Relaxed structures: MgWPd6

One point defect at a time was put into MgWPd6: Pd vacancy (next to 2 Mg, 8 Pd and 2 W); Mg-on-Pd antisite (next to 2 Mg, 8 Pd and 2 W). The perfect cell has 32 atoms. Its lattice was held, and the atoms relaxed.

A neutral Pd vacancy (next to 2 Mg, 8 Pd and 2 W) in MgWPd6 (P4/mmm), 32-atom cell, relaxed in r2SCAN:
{"group": "Imm2", "cell": {"a": 7.815, "b": 7.815, "c": 15.711}, "sites": [["Mg", "4c", 0.24, 0.5, 0.2531], ["Mg", "4c", 0.2477, 0.5, 0.7502], ["Pd", "2a", 0, 0, 0.1165], ["Pd", "2a", 0, 0, 0.3829], ["Pd", "2a", 0, 0, 0.6167], ["Pd", "2a", 0, 0, 0.8804], ["Pd", "2b", 0, 0.5, 0.1217], ["Pd", "2b", 0, 0.5, 0.6221], ["Pd", "2b", 0, 0.5, 0.8785], ["Pd", "4d", 0, 0.2446, 0.2508], ["Pd", "4d", 0, 0.2451, 0.7501], ["Pd", "4d", 0, 0.2539, 0.9998], ["Pd", "4d", 0, 0.2652, 0.4972], ["Pd", "8e", 0.2473, 0.2553, 0.3802], ["Pd", "8e", 0.2487, 0.2486, 0.6196], ["W", "4c", 0.2497, 0.5, 0.4995], ["W", "4c", 0.25, 0.5, 0.9999]]}

A neutral Pd vacancy (next to 2 Mg, 8 Pd and 2 W) in MgWPd6 (P4/mmm), 32-atom cell, relaxed in PBEsol:
{"group": "Imm2", "cell": {"a": 7.774, "b": 7.774, "c": 15.601}, "sites": [["Mg", "4c", 0.2398, 0.5, 0.2534], ["Mg", "4c", 0.2479, 0.5, 0.7501], ["Pd", "2a", 0, 0, 0.1165], ["Pd", "2a", 0, 0, 0.3826], ["Pd", "2a", 0, 0, 0.6172], ["Pd", "2a", 0, 0, 0.8803], ["Pd", "2b", 0, 0.5, 0.1215], ["Pd", "2b", 0, 0.5, 0.6217], ["Pd", "2b", 0, 0.5, 0.8785], ["Pd", "4d", 0, 0.2444, 0.2507], ["Pd", "4d", 0, 0.2453, 0.7501], ["Pd", "4d", 0, 0.2536, 0.9997], ["Pd", "4d", 0, 0.2639, 0.4975], ["Pd", "8e", 0.2475, 0.2547, 0.3803], ["Pd", "8e", 0.2488, 0.2487, 0.6197], ["W", "4c", 0.2494, 0.5, 0.4994], ["W", "4c", 0.2499, 0.5, 0.9999]]}

A neutral Mg-on-Pd antisite (next to 2 Mg, 8 Pd and 2 W) in MgWPd6 (P4/mmm), 32-atom cell, relaxed in r2SCAN:
32
Lattice="0 7.8145 0 -7.8145 0 0 3.9073 3.9073 7.8555" pbc="T T T"
Pd -5.9 1.954 0.009
Pd -1.914 1.954 0.009
Mg -3.907 3.9 0.022
Pd -5.851 5.861 0.006
Pd -1.964 5.861 0.006
Mg -3.907 7.821 0.022
Mg 0 1.954 1.908
Pd -5.901 3.915 2.044
Pd -1.913 3.915 2.044
Pd -3.907 5.861 2.04
Pd -5.901 7.807 2.044
Pd -1.913 7.807 2.044
Pd -3.907 1.954 2.058
Pd 0 5.861 2.064
Pd -1.87 1.954 3.907
Pd 1.87 1.954 3.907
W -3.907 3.901 3.914
Pd -5.846 5.861 3.944
Pd -1.969 5.861 3.944
W -3.907 7.821 3.914
W 0 3.979 4.008
W 0 7.743 4.008
Pd -1.962 3.898 5.82
Pd 1.962 3.898 5.82
Pd -3.907 5.861 5.832
Pd 0 5.861 5.835
Pd -1.962 7.824 5.82
Pd 1.962 7.824 5.82
Pd -3.907 9.768 5.757
Pd 0 9.768 5.848
Mg -3.907 7.921 7.779
Mg -3.907 11.616 7.779

A neutral Mg-on-Pd antisite (next to 2 Mg, 8 Pd and 2 W) in MgWPd6 (P4/mmm), 32-atom cell, relaxed in PBEsol:
32
Lattice="0 7.7745 0 -7.7745 0 0 3.8872 3.8872 7.8003" pbc="T T T"
Pd -5.861 1.944 0.007
Pd -1.914 1.944 0.007
Mg -3.887 3.882 0.02
Pd -5.821 5.831 0.005
Pd -1.953 5.831 0.005
Mg -3.887 7.78 0.02
Mg 0 1.944 1.892
Pd -3.887 1.944 2.042
Pd -5.866 3.896 2.03
Pd -1.909 3.896 2.03
Pd -3.887 5.831 2.024
Pd 0 5.831 2.046
Pd -5.866 7.765 2.03
Pd -1.909 7.765 2.03
Pd -1.868 1.944 3.883
Pd 1.868 1.944 3.883
W -3.887 3.882 3.888
Pd -5.814 5.831 3.915
Pd -1.96 5.831 3.915
W -3.887 7.78 3.888
W 0 3.955 3.977
W 0 7.706 3.977
Pd -3.887 9.718 5.722
Pd -1.951 3.878 5.78
Pd 1.951 3.878 5.78
Pd -3.887 5.831 5.795
Pd 0 5.831 5.793
Pd -1.951 7.784 5.78
Pd 1.951 7.784 5.78
Pd 0 9.718 5.802
Mg -3.887 7.874 7.728
Mg -3.887 11.562 7.728
